Tetragonal Ti2InAl from first principles

This crystal was derived from Zr2InAl (I-4m2) by replacing Zr by Ti.

Structure relaxed by r2SCAN in our DFT code. Relaxed separately: PBEsol (our DFT code).

Computing times, on virtual CPUs of a shared AMD EPYC server
Method | k-points | One run
r2SCAN (our DFT code) | 10×10×10 | 53 s on 1 CPU
PBEsol (our DFT code) | 10×10×10 | 32 s on 1 CPU
mBEEF (VASP) | 10×10×10 | not given
SCAN (VASP) | 10×10×10 | not given
HSE06 (our DFT code) | 8×8×8 | 42 s on 4 CPUs
HISS+SOC (our DFT code) | 8×8×8 | 4.2 min on 8 CPUs
RPA@r2SCAN (VASP) | n/a | not given
One run is the wall time to compute the 4-atom cell from scratch, at fixed geometry with those k-points, plus any analysis of its bands, orbitals and charges, which differs between methods. The RPA's time for a cell covers about twenty starts of its program, on the primitive cell and several k-meshes, which count as one run.

The plasma energy is the unscreened one, from the bands' slopes on the Fermi surface, which was sampled on a fine grid of its own, and not on the k-mesh. It is not the plasmon's energy, which is shifted by transitions between bands. Among metals that have been measured, Drude fits to optical data mostly come within 10% of such values for simple and noble metals. They are up to about 40% lower for transition metals and their compounds, and lower still for strongly correlated ones. The mean over directions is a root mean square. The resistivity is only the part that phonons cause in a perfect, ordered crystal, by the Boltzmann equation with harmonic phonons and no thermal expansion. In tests, half of 74 compounds measured 1.1 to 2 times r2SCAN's value, or 1.2 to 2.1 times PBEsol's, in part from their defects. A quarter measured more, carbides often several times as much, and a few about a third less than was computed. The mean over directions is the inverse of the mean conductivity, and is near a polycrystal's value.

data_Ti2InAl
_symmetry_space_group_name_H-M 'I-4m2'
_symmetry_Int_Tables_number 119
_cell_length_a 3.964
_cell_length_b 3.964
_cell_length_c 9.027
_cell_angle_alpha 90
_cell_angle_beta 90
_cell_angle_gamma 90
loop_
_atom_site_label
_atom_site_fract_x
_atom_site_fract_y
_atom_site_fract_z
Al1 0 0.5 0.25
Ti1 0 0 0
Ti2 0.5 0 0.25
In1 0 0 0.5

Method | Formation energy (eV/atom) | Volume per atom (Å³) | Resistivity from phonons at 300 K (mean over directions), in μΩ cm | Drude plasma energy (mean over directions), in eV
r2SCAN | −0.283 | 17.73 | 33.7 | 2.32
PBEsol | −0.258 | 17.36 | 32.5 | 2.24

It has no band gap in r2SCAN, and the states at the Fermi level are mainly Ti d. It has none in HSE06 or HISS+SOC either.

At 0 K, r2SCAN finds no imaginary vibration in a supercell of 256 atoms. The RPA's numerical error is about 5 meV per atom in a crystal with a clear gap and 15 in one without, or at times three times that, so it doesn't resolve smaller differences. In RPA@r2SCAN (VASP), at the r2SCAN geometry, this crystal's formation energy from the elements is −0.261 eV/atom.